Relaxed structures: Ru3PtAl4

In Ru3PtAl4, every Ru atom was replaced by Ni, Rh or Ir. Each began in the structure of Ru3PtAl4, and the atoms and the lattice relaxed within its symmetry.

Ru3PtAl4 (Pmmm), relaxed in N12 (VASP):
{"group": "Pmmm", "cell": {"a": 3.036, "b": 4.185, "c": 8.391}, "sites": [["Al", "1f", 0.5, 0.5, 0], ["Al", "1h", 0.5, 0.5, 0.5], ["Al", "2s", 0.5, 0, 0.2396], ["Pt", "1c", 0, 0, 0.5], ["Ru", "1a", 0, 0, 0], ["Ru", "2r", 0, 0.5, 0.2556]]}

Ru3PtAl4 (Pmmm), relaxed in HSE12s (our DFT code):
{"group": "Pmmm", "cell": {"a": 3.021, "b": 4.169, "c": 8.38}, "sites": [["Al", "1f", 0.5, 0.5, 0], ["Al", "1h", 0.5, 0.5, 0.5], ["Al", "2s", 0.5, 0, 0.2396], ["Pt", "1c", 0, 0, 0.5], ["Ru", "1a", 0, 0, 0], ["Ru", "2r", 0, 0.5, 0.256]]}

Ni3PtAl4 (Pmmm), relaxed in PBEsol (our DFT code):
{"group": "Pmmm", "cell": {"a": 2.995, "b": 4.086, "c": 8.139}, "sites": [["Al", "1f", 0.5, 0.5, 0], ["Al", "1h", 0.5, 0.5, 0.5], ["Al", "2s", 0.5, 0, 0.237], ["Ni", "1a", 0, 0, 0], ["Ni", "2r", 0, 0.5, 0.2488], ["Pt", "1c", 0, 0, 0.5]]}

Ni3PtAl4 (Pmmm), relaxed in N12 (VASP):
{"group": "Pmmm", "cell": {"a": 2.931, "b": 4.101, "c": 8.212}, "sites": [["Al", "1f", 0.5, 0.5, 0], ["Al", "1h", 0.5, 0.5, 0.5], ["Al", "2s", 0.5, 0, 0.238], ["Ni", "1a", 0, 0, 0], ["Ni", "2r", 0, 0.5, 0.2462], ["Pt", "1c", 0, 0, 0.5]]}

Ni3PtAl4 (Pmmm), relaxed in HSE12s (our DFT code):
{"group": "Pmmm", "cell": {"a": 3.027, "b": 4.057, "c": 8.079}, "sites": [["Al", "1f", 0.5, 0.5, 0], ["Al", "1h", 0.5, 0.5, 0.5], ["Al", "2s", 0.5, 0, 0.2362], ["Ni", "1a", 0, 0, 0], ["Ni", "2r", 0, 0.5, 0.2527], ["Pt", "1c", 0, 0, 0.5]]}

Ni3PtAl4 (Pmmm), relaxed in HSE06 (our DFT code):
{"group": "Pmmm", "cell": {"a": 3.036, "b": 4.065, "c": 8.1}, "sites": [["Al", "1f", 0.5, 0.5, 0], ["Al", "1h", 0.5, 0.5, 0.5], ["Al", "2s", 0.5, 0, 0.2364], ["Ni", "1a", 0, 0, 0], ["Ni", "2r", 0, 0.5, 0.2526], ["Pt", "1c", 0, 0, 0.5]]}

Rh3PtAl4 (Pmmm), relaxed in N12 (VASP):
{"group": "Pmmm", "cell": {"a": 3.212, "b": 4.092, "c": 8.182}, "sites": [["Al", "1f", 0.5, 0.5, 0], ["Al", "1h", 0.5, 0.5, 0.5], ["Al", "2s", 0.5, 0, 0.2434], ["Pt", "1c", 0, 0, 0.5], ["Rh", "1a", 0, 0, 0], ["Rh", "2r", 0, 0.5, 0.2535]]}

Rh3PtAl4 (Pmmm), relaxed in HSE12s (our DFT code):
{"group": "Pmmm", "cell": {"a": 3.186, "b": 4.091, "c": 8.171}, "sites": [["Al", "1f", 0.5, 0.5, 0], ["Al", "1h", 0.5, 0.5, 0.5], ["Al", "2s", 0.5, 0, 0.2433], ["Pt", "1c", 0, 0, 0.5], ["Rh", "1a", 0, 0, 0], ["Rh", "2r", 0, 0.5, 0.2526]]}

Ir3PtAl4 (Pmmm), relaxed in PBEsol (our DFT code):
{"group": "Pmmm", "cell": {"a": 3.28, "b": 4.077, "c": 8.16}, "sites": [["Al", "1f", 0.5, 0.5, 0], ["Al", "1h", 0.5, 0.5, 0.5], ["Al", "2s", 0.5, 0, 0.2446], ["Ir", "1a", 0, 0, 0], ["Ir", "2r", 0, 0.5, 0.2527], ["Pt", "1c", 0, 0, 0.5]]}

Ir3PtAl4 (Pmmm), relaxed in N12 (VASP):
{"group": "Pmmm", "cell": {"a": 3.276, "b": 4.071, "c": 8.152}, "sites": [["Al", "1f", 0.5, 0.5, 0], ["Al", "1h", 0.5, 0.5, 0.5], ["Al", "2s", 0.5, 0, 0.2437], ["Ir", "1a", 0, 0, 0], ["Ir", "2r", 0, 0.5, 0.2531], ["Pt", "1c", 0, 0, 0.5]]}

Ir3PtAl4 (Pmmm), relaxed in HSE12s (our DFT code):
{"group": "Pmmm", "cell": {"a": 3.268, "b": 4.065, "c": 8.136}, "sites": [["Al", "1f", 0.5, 0.5, 0], ["Al", "1h", 0.5, 0.5, 0.5], ["Al", "2s", 0.5, 0, 0.244], ["Ir", "1a", 0, 0, 0], ["Ir", "2r", 0, 0.5, 0.2527], ["Pt", "1c", 0, 0, 0.5]]}

Ir3PtAl4 (Pmmm), relaxed in HSE06 (our DFT code):
{"group": "Pmmm", "cell": {"a": 3.276, "b": 4.075, "c": 8.157}, "sites": [["Al", "1f", 0.5, 0.5, 0], ["Al", "1h", 0.5, 0.5, 0.5], ["Al", "2s", 0.5, 0, 0.2441], ["Ir", "1a", 0, 0, 0], ["Ir", "2r", 0, 0.5, 0.2527], ["Pt", "1c", 0, 0, 0.5]]}

Ni3PtAl4 (Pmmm), held on the lattice of Ru3PtAl4, relaxed in r2SCAN (our DFT code):
{"group": "Pmmm", "cell": {"a": 3.038, "b": 4.199, "c": 8.422}, "sites": [["Al", "1f", 0.5, 0.5, 0], ["Al", "1h", 0.5, 0.5, 0.5], ["Al", "2s", 0.5, 0, 0.238], ["Ni", "1a", 0, 0, 0], ["Ni", "2r", 0, 0.5, 0.2473], ["Pt", "1c", 0, 0, 0.5]]}

Ni3PtAl4 (Pmmm), held on the lattice of Ru3PtAl4, relaxed in PBEsol (our DFT code):
{"group": "Pmmm", "cell": {"a": 3.029, "b": 4.195, "c": 8.405}, "sites": [["Al", "1f", 0.5, 0.5, 0], ["Al", "1h", 0.5, 0.5, 0.5], ["Al", "2s", 0.5, 0, 0.238], ["Ni", "1a", 0, 0, 0], ["Ni", "2r", 0, 0.5, 0.2476], ["Pt", "1c", 0, 0, 0.5]]}

Ni3PtAl4 (Pmmm), held on the lattice of Ru3PtAl4, relaxed in HSE12s (our DFT code):
{"group": "Pmmm", "cell": {"a": 3.022, "b": 4.169, "c": 8.379}, "sites": [["Al", "1f", 0.5, 0.5, 0], ["Al", "1h", 0.5, 0.5, 0.5], ["Al", "2s", 0.5, 0, 0.2379], ["Ni", "1a", 0, 0, 0], ["Ni", "2r", 0, 0.5, 0.2501], ["Pt", "1c", 0, 0, 0.5]]}

Ni3PtAl4 (Pmmm), held on the lattice of Ru3PtAl4, relaxed in HSE06 (our DFT code):
{"group": "Pmmm", "cell": {"a": 3.029, "b": 4.181, "c": 8.402}, "sites": [["Al", "1f", 0.5, 0.5, 0], ["Al", "1h", 0.5, 0.5, 0.5], ["Al", "2s", 0.5, 0, 0.238], ["Ni", "1a", 0, 0, 0], ["Ni", "2r", 0, 0.5, 0.2501], ["Pt", "1c", 0, 0, 0.5]]}
